Relaxed structures: TiO2

In strained TiO2, one Ti atom in 8 (site 2 of 2) was replaced by V or Bi. All runs used one cell of 24 atoms, in which the atoms and the lattice normal to the strained plane relaxed.

TiO2 (Cmmm), under +3% of biaxial strain in the (110) plane, relaxed in LDA (Quantum ESPRESSO):
{"group": "Cmmm", "cell": {"a": 6.35, "b": 6.634, "c": 3.011}, "sites": [["O", "4h", 0.1936, 0.5, 0.5], ["O", "4i", 0, 0.1942, 0], ["Ti", "2b", 0, 0.5, 0], ["Ti", "2d", 0, 0, 0.5]]}

V substituting for Ti (site 2 of 2) in TiO2 (Cmmm), under +3% of biaxial strain in the (110) plane, 1 in 8, spin-polarized, relaxed in LDA (Quantum ESPRESSO):
{"group": "Immm", "cell": {"a": 6.321, "b": 6.634, "c": 12.043}, "sites": [["O", "4e", 0.1968, 0.5, 0.5], ["O", "4f", 0.1938, 0.5, 0], ["O", "8l", 0, 0.1925, 0.1211], ["O", "8l", 0, 0.1937, 0.3743], ["O", "8m", 0.1938, 0.5, 0.2503], ["Ti", "2c", 0, 0, 0.5], ["Ti", "4i", 0, 0, 0.2492], ["Ti", "4j", 0, 0.5, 0.1243], ["Ti", "4j", 0, 0.5, 0.3752], ["V", "2a", 0, 0, 0]]}

Bi substituting for Ti (site 2 of 2) in TiO2 (Cmmm), under +3% of biaxial strain in the (110) plane, 1 in 8, spin-polarized, relaxed in LDA (Quantum ESPRESSO):
{"group": "Immm", "cell": {"a": 6.504, "b": 6.634, "c": 12.043}, "sites": [["Bi", "2a", 0, 0, 0], ["O", "4e", 0.1754, 0.5, 0.5], ["O", "4f", 0.1911, 0.5, 0], ["O", "8l", 0, 0.1926, 0.3783], ["O", "8l", 0, 0.2091, 0.1432], ["O", "8m", 0.1955, 0.5, 0.2526], ["Ti", "2c", 0, 0, 0.5], ["Ti", "4i", 0, 0, 0.2584], ["Ti", "4j", 0, 0.5, 0.1252], ["Ti", "4j", 0, 0.5, 0.369]]}
